Relaxed structures: HfTiN2

A uniaxial stress strained HfTiN2 along [110]. Positive strain is tensile. Indices refer to the conventional cell of the ordered crystal (P4/mmm). On the cubic axes of the simpler crystal in which Ti and Hf aren't told apart, [110] is of the type <100>. The atoms and the rest of the lattice relaxed, so that the only stress is the imposed one.

HfTiN2 (P4/mmm), -1.6% uniaxial strain along [110], relaxed in PBEsol (VASP):
{"group": "Cmmm", "cell": {"a": 4.305, "b": 4.386, "c": 4.376}, "sites": [["Hf", "2a", 0, 0, 0], ["N", "2b", 0, 0.5, 0], ["N", "2d", 0, 0, 0.5], ["Ti", "2c", 0, 0.5, 0.5]]}

HfTiN2 (P4/mmm), -1.6% uniaxial strain along [110], relaxed in r2SCAN (VASP):
{"group": "Cmmm", "cell": {"a": 4.331, "b": 4.413, "c": 4.403}, "sites": [["Hf", "2a", 0, 0, 0], ["N", "2b", 0, 0.5, 0], ["N", "2d", 0, 0, 0.5], ["Ti", "2c", 0, 0.5, 0.5]]}

HfTiN2 (P4/mmm), -1.6% uniaxial strain along [110], relaxed in PBE (CP2K):
{"group": "Cmmm", "cell": {"a": 4.337, "b": 4.42, "c": 4.408}, "sites": [["Hf", "2a", 0, 0, 0], ["N", "2b", 0, 0.5, 0], ["N", "2d", 0, 0, 0.5], ["Ti", "2c", 0, 0.5, 0.5]]}

HfTiN2 (P4/mmm), -0.8% uniaxial strain along [110], relaxed in PBEsol (VASP):
{"group": "Cmmm", "cell": {"a": 4.34, "b": 4.38, "c": 4.371}, "sites": [["Hf", "2a", 0, 0, 0], ["N", "2b", 0, 0.5, 0], ["N", "2d", 0, 0, 0.5], ["Ti", "2c", 0, 0.5, 0.5]]}

HfTiN2 (P4/mmm), -0.8% uniaxial strain along [110], relaxed in r2SCAN (VASP):
{"group": "Cmmm", "cell": {"a": 4.366, "b": 4.407, "c": 4.397}, "sites": [["Hf", "2a", 0, 0, 0], ["N", "2b", 0, 0.5, 0], ["N", "2d", 0, 0, 0.5], ["Ti", "2c", 0, 0.5, 0.5]]}

HfTiN2 (P4/mmm), -0.8% uniaxial strain along [110], relaxed in PBE (CP2K):
{"group": "Cmmm", "cell": {"a": 4.372, "b": 4.413, "c": 4.402}, "sites": [["Hf", "2a", 0, 0, 0], ["N", "2b", 0, 0.5, 0], ["N", "2d", 0, 0, 0.5], ["Ti", "2c", 0, 0.5, 0.5]]}

HfTiN2 (P4/mmm), +0.8% uniaxial strain along [110], relaxed in PBEsol (VASP):
{"group": "Cmmm", "cell": {"a": 4.37, "b": 4.41, "c": 4.361}, "sites": [["Hf", "2a", 0, 0, 0], ["N", "2b", 0, 0.5, 0], ["N", "2d", 0, 0, 0.5], ["Ti", "2c", 0, 0.5, 0.5]]}

HfTiN2 (P4/mmm), +0.8% uniaxial strain along [110], relaxed in r2SCAN (VASP):
{"group": "Cmmm", "cell": {"a": 4.396, "b": 4.437, "c": 4.387}, "sites": [["Hf", "2a", 0, 0, 0], ["N", "2b", 0, 0.5, 0], ["N", "2d", 0, 0, 0.5], ["Ti", "2c", 0, 0.5, 0.5]]}

HfTiN2 (P4/mmm), +0.8% uniaxial strain along [110], relaxed in PBE (CP2K):
{"group": "Cmmm", "cell": {"a": 4.402, "b": 4.443, "c": 4.391}, "sites": [["Hf", "2a", 0, 0, 0], ["N", "2b", 0, 0.5, 0], ["N", "2d", 0, 0, 0.5], ["Ti", "2c", 0, 0.5, 0.5]]}

HfTiN2 (P4/mmm), +1.6% uniaxial strain along [110], relaxed in PBEsol (VASP):
{"group": "Cmmm", "cell": {"a": 4.365, "b": 4.445, "c": 4.356}, "sites": [["Hf", "2a", 0, 0, 0], ["N", "2b", 0, 0.5, 0], ["N", "2d", 0, 0, 0.5], ["Ti", "2c", 0, 0.5, 0.5]]}

HfTiN2 (P4/mmm), +1.6% uniaxial strain along [110], relaxed in PBE (GPAW):
{"group": "Cmmm", "cell": {"a": 4.418, "b": 4.5, "c": 4.408}, "sites": [["Hf", "2a", 0, 0, 0], ["N", "2b", 0, 0.5, 0], ["N", "2d", 0, 0, 0.5], ["Ti", "2c", 0, 0.5, 0.5]]}

HfTiN2 (P4/mmm), +1.6% uniaxial strain along [110], relaxed in r2SCAN (VASP):
{"group": "Cmmm", "cell": {"a": 4.391, "b": 4.472, "c": 4.382}, "sites": [["Hf", "2a", 0, 0, 0], ["N", "2b", 0, 0.5, 0], ["N", "2d", 0, 0, 0.5], ["Ti", "2c", 0, 0.5, 0.5]]}

HfTiN2 (P4/mmm), +1.6% uniaxial strain along [110], other dimensions held, relaxed in PBEsol (VASP):
{"group": "Cmmm", "cell": {"a": 4.375, "b": 4.445, "c": 4.366}, "sites": [["Hf", "2a", 0, 0, 0], ["N", "2b", 0, 0.5, 0], ["N", "2d", 0, 0, 0.5], ["Ti", "2c", 0, 0.5, 0.5]]}

HfTiN2 (P4/mmm), +1.6% uniaxial strain along [110], other dimensions held, relaxed in r2SCAN (VASP):
{"group": "Cmmm", "cell": {"a": 4.402, "b": 4.472, "c": 4.392}, "sites": [["Hf", "2a", 0, 0, 0], ["N", "2b", 0, 0.5, 0], ["N", "2d", 0, 0, 0.5], ["Ti", "2c", 0, 0.5, 0.5]]}

HfTiN2 (P4/mmm), +1.6% uniaxial strain along [110], other dimensions held, relaxed in PBE (CP2K):
{"group": "Cmmm", "cell": {"a": 4.408, "b": 4.478, "c": 4.396}, "sites": [["Hf", "2a", 0, 0, 0], ["N", "2b", 0, 0.5, 0], ["N", "2d", 0, 0, 0.5], ["Ti", "2c", 0, 0.5, 0.5]]}
